Relaxed structures: MgZrPdZn

In MgZrPdZn, every Zn atom was replaced by Al, Cu or Ga. Each began in the structure of MgZrPdZn, and the atoms and the lattice relaxed within its symmetry.

MgZrPdZn (F-43m), relaxed in rev-vdW-DF2 (VASP):
{"group": "F-43m", "cell": {"a": 6.514}, "sites": [["Mg", "4a", 0, 0, 0], ["Pd", "4c", 0.25, 0.25, 0.25], ["Zn", "4d", 0.25, 0.25, 0.75], ["Zr", "4b", 0, 0, 0.5]]}

MgZrPdZn (F-43m), relaxed in OFR2 (VASP):
{"group": "F-43m", "cell": {"a": 6.475}, "sites": [["Mg", "4a", 0, 0, 0], ["Pd", "4c", 0.25, 0.25, 0.25], ["Zn", "4d", 0.25, 0.25, 0.75], ["Zr", "4b", 0, 0, 0.5]]}

MgZrPdZn (F-43m), relaxed in MS2 (VASP):
{"group": "F-43m", "cell": {"a": 6.493}, "sites": [["Mg", "4a", 0, 0, 0], ["Pd", "4c", 0.25, 0.25, 0.25], ["Zn", "4d", 0.25, 0.25, 0.75], ["Zr", "4b", 0, 0, 0.5]]}

MgZrPdAl (F-43m), relaxed in PBEsol (our DFT code):
{"group": "F-43m", "cell": {"a": 6.547}, "sites": [["Al", "4d", 0.25, 0.25, 0.75], ["Mg", "4a", 0, 0, 0], ["Pd", "4c", 0.25, 0.25, 0.25], ["Zr", "4b", 0, 0, 0.5]]}

MgZrPdAl (F-43m), relaxed in rev-vdW-DF2 (VASP):
{"group": "F-43m", "cell": {"a": 6.583}, "sites": [["Al", "4d", 0.25, 0.25, 0.75], ["Mg", "4a", 0, 0, 0], ["Pd", "4c", 0.25, 0.25, 0.25], ["Zr", "4b", 0, 0, 0.5]]}

MgZrPdAl (F-43m), relaxed in OFR2 (VASP):
{"group": "F-43m", "cell": {"a": 6.548}, "sites": [["Al", "4d", 0.25, 0.25, 0.75], ["Mg", "4a", 0, 0, 0], ["Pd", "4c", 0.25, 0.25, 0.25], ["Zr", "4b", 0, 0, 0.5]]}

MgZrPdAl (F-43m), relaxed in MS2 (VASP):
{"group": "F-43m", "cell": {"a": 6.569}, "sites": [["Al", "4d", 0.25, 0.25, 0.75], ["Mg", "4a", 0, 0, 0], ["Pd", "4c", 0.25, 0.25, 0.25], ["Zr", "4b", 0, 0, 0.5]]}

MgZrPdCu (F-43m), relaxed in rev-vdW-DF2 (VASP):
{"group": "F-43m", "cell": {"a": 6.448}, "sites": [["Cu", "4d", 0.25, 0.25, 0.75], ["Mg", "4a", 0, 0, 0], ["Pd", "4c", 0.25, 0.25, 0.25], ["Zr", "4b", 0, 0, 0.5]]}

MgZrPdCu (F-43m), relaxed in OFR2 (VASP):
{"group": "F-43m", "cell": {"a": 6.409}, "sites": [["Cu", "4d", 0.25, 0.25, 0.75], ["Mg", "4a", 0, 0, 0], ["Pd", "4c", 0.25, 0.25, 0.25], ["Zr", "4b", 0, 0, 0.5]]}

MgZrPdCu (F-43m), relaxed in MS2 (VASP):
{"group": "F-43m", "cell": {"a": 6.422}, "sites": [["Cu", "4d", 0.25, 0.25, 0.75], ["Mg", "4a", 0, 0, 0], ["Pd", "4c", 0.25, 0.25, 0.25], ["Zr", "4b", 0, 0, 0.5]]}

MgZrPdGa (F-43m), relaxed in PBEsol (our DFT code):
{"group": "F-43m", "cell": {"a": 6.512}, "sites": [["Ga", "4d", 0.25, 0.25, 0.75], ["Mg", "4a", 0, 0, 0], ["Pd", "4c", 0.25, 0.25, 0.25], ["Zr", "4b", 0, 0, 0.5]]}

MgZrPdGa (F-43m), relaxed in rev-vdW-DF2 (VASP):
{"group": "F-43m", "cell": {"a": 6.551}, "sites": [["Ga", "4d", 0.25, 0.25, 0.75], ["Mg", "4a", 0, 0, 0], ["Pd", "4c", 0.25, 0.25, 0.25], ["Zr", "4b", 0, 0, 0.5]]}

MgZrPdGa (F-43m), relaxed in OFR2 (VASP):
{"group": "F-43m", "cell": {"a": 6.511}, "sites": [["Ga", "4d", 0.25, 0.25, 0.75], ["Mg", "4a", 0, 0, 0], ["Pd", "4c", 0.25, 0.25, 0.25], ["Zr", "4b", 0, 0, 0.5]]}

MgZrPdGa (F-43m), relaxed in MS2 (VASP):
{"group": "F-43m", "cell": {"a": 6.534}, "sites": [["Ga", "4d", 0.25, 0.25, 0.75], ["Mg", "4a", 0, 0, 0], ["Pd", "4c", 0.25, 0.25, 0.25], ["Zr", "4b", 0, 0, 0.5]]}

MgZrPdAl (F-43m), held on the lattice of MgZrPdZn, relaxed in r2SCAN (our DFT code):
{"group": "F-43m", "cell": {"a": 6.517}, "sites": [["Al", "4d", 0.25, 0.25, 0.75], ["Mg", "4a", 0, 0, 0], ["Pd", "4c", 0.25, 0.25, 0.25], ["Zr", "4b", 0, 0, 0.5]]}

MgZrPdAl (F-43m), held on the lattice of MgZrPdZn, relaxed in PBEsol (our DFT code):
{"group": "F-43m", "cell": {"a": 6.472}, "sites": [["Al", "4d", 0.25, 0.25, 0.75], ["Mg", "4a", 0, 0, 0], ["Pd", "4c", 0.25, 0.25, 0.25], ["Zr", "4b", 0, 0, 0.5]]}

MgZrPdAl (F-43m), held on the lattice of MgZrPdZn, relaxed in rev-vdW-DF2 (VASP):
{"group": "F-43m", "cell": {"a": 6.514}, "sites": [["Al", "4d", 0.25, 0.25, 0.75], ["Mg", "4a", 0, 0, 0], ["Pd", "4c", 0.25, 0.25, 0.25], ["Zr", "4b", 0, 0, 0.5]]}

MgZrPdAl (F-43m), held on the lattice of MgZrPdZn, relaxed in OFR2 (VASP):
{"group": "F-43m", "cell": {"a": 6.475}, "sites": [["Al", "4d", 0.25, 0.25, 0.75], ["Mg", "4a", 0, 0, 0], ["Pd", "4c", 0.25, 0.25, 0.25], ["Zr", "4b", 0, 0, 0.5]]}

MgZrPdAl (F-43m), held on the lattice of MgZrPdZn, relaxed in MS2 (VASP):
{"group": "F-43m", "cell": {"a": 6.493}, "sites": [["Al", "4d", 0.25, 0.25, 0.75], ["Mg", "4a", 0, 0, 0], ["Pd", "4c", 0.25, 0.25, 0.25], ["Zr", "4b", 0, 0, 0.5]]}
